Relaxed structures: Sr2SeS

The amount of Sb in Sr2SeS was varied, by putting it in place of one Se atom (site 2 of 2) in cells of 32 and 16 atoms. In each cell the atoms and the lattice relaxed.

Sb substituting for Se (site 2 of 2) in Sr2SeS (P4/nmm), 12.5% Sb, spin-polarized, relaxed in PBE (VASP):
32
Lattice="-4.397 4.397 0 -4.397 -4.397 0 0 -4.397 24.8486" pbc="T T T"
S -2.198 -2.198 0.134
Sr -4.397 -4.397 0.174
S -6.595 -2.198 0.181
Sr -4.397 0 0.174
S -4.397 -4.397 3.171
Sr -6.595 -2.199 3.176
Sr -2.198 -2.198 3.15
S -4.397 0 3.171
Sr -4.397 -4.397 6.177
S -6.595 -2.198 6.176
S -2.198 -2.198 6.158
Sr -4.397 0 6.177
Sr -2.198 -2.199 9.143
S -4.397 -4.397 9.189
Sr -6.595 -2.198 9.172
S -4.397 0 9.189
Sr -4.397 -4.397 12.244
Se -2.198 -2.198 12.244
Sr -4.397 0 12.244
Se -6.595 -2.198 12.299
Sr -2.198 -2.199 15.338
Se -4.397 -4.397 15.441
Se -4.397 0 15.441
Sr -6.595 -2.199 15.491
Sr -4.397 -4.397 18.669
Se -6.595 -2.199 18.684
Sb -2.198 -2.198 18.686
Sr -4.397 0 18.669
Se -4.397 -4.397 21.888
Sr -6.595 -2.198 21.896
Se -4.397 0 21.888
Sr -2.198 -2.199 22.044

Sb substituting for Se (site 2 of 2) in Sr2SeS (P4/nmm), 25% Sb, spin-polarized, relaxed in PBE (VASP):
16
Lattice="4.4199 0 0 0 4.4199 0 0 0 24.9948" pbc="T T T"
Sr 0 0 0.215
S 2.21 2.21 0.21
S 0 0 3.212
Sr 2.21 2.21 3.205
Sr 0 0 6.214
S 2.21 2.21 6.204
S 0 0 9.221
Sr 2.21 2.21 9.188
Sr 0 0 12.275
Se 2.21 2.21 12.293
Sr 2.21 2.21 15.417
Se 0 0 15.469
Sr 0 0 18.773
Sb 2.21 2.21 18.8
Se 0 0 22.078
Sr 2.21 2.21 22.19
